Na6Cl5Br (Cmmm)

The starting structure is that of NaCl (Fm-3m), with 1/6 of the Cl replaced by Br in one ordered arrangement.

How was it computed?
VASP relaxed the cell in PBE, with PBE PAW potentials (Na_pv, Cl, Br), a 370 eV cutoff, Gaussian smearing of 0.02 eV. That geometry also served for the hybrid PBE0@PBE (GPAW). A copy was also relaxed with the machine-learned potential SevenNet-l3i5.

Computing times, on virtual CPUs of a shared server
Method | k-points | One run
PBE (VASP) | 5×5×5 | not given
r2SCAN (VASP) | 5×5×5 | not given
PBE0@PBE (GPAW) | 3×3×3 | 3.5 min on 4 CPUs
SevenNet-l3i5 | n/a | under 1 s on 1 CPU
One run is the wall time to compute the 12-atom cell from scratch, at fixed geometry with those k-points, plus any analysis of its bands, orbitals and charges, which differs between methods.

The formation energy's elemental references include the Br2 molecule.

Where are the atoms?
The crystal is orthorhombic (Cmmm). Its primitive cell in extended XYZ format, in Å:
12
Lattice="0 2.8756 -8.6116 0 2.8756 8.6116 5.7473 0 0" pbc="T T T"
Na 0 2.876 -5.754
Na 2.874 2.876 2.959
Na 0 2.876 0
Na 2.874 2.876 -2.959
Na 2.874 0 0
Na 0 2.876 5.754
Cl 0 0 0
Cl 2.874 2.876 5.746
Cl 0 2.876 2.894
Cl 0 2.876 -2.894
Cl 2.874 2.876 -5.746
Br 2.874 2.876 0

What does the calculation predict?
Property | Method and value
Band gap (eV) | PBE gives 4.80, PBE0@PBE gives 6.81
Formation energy (eV/atom) | PBE gives −1.797, SevenNet-l3i5 gives −1.809
Volume per atom (Å³) | PBE gives 23.72, SevenNet-l3i5 gives 23.81
Mean static permittivity | PBE gives 6.7
Bulk modulus (GPa) | PBE gives 23, SevenNet-l3i5 gives 23
Harmonic-mean electron mass (m_e) | PBE gives 0.388

In PBE the gap is direct; the valence edge is mainly Cl p and Br p; the conduction edge is mainly Na s and Cl s.

What is known of its stability?
At 0 K, PBE finds no imaginary vibration at the zone centre.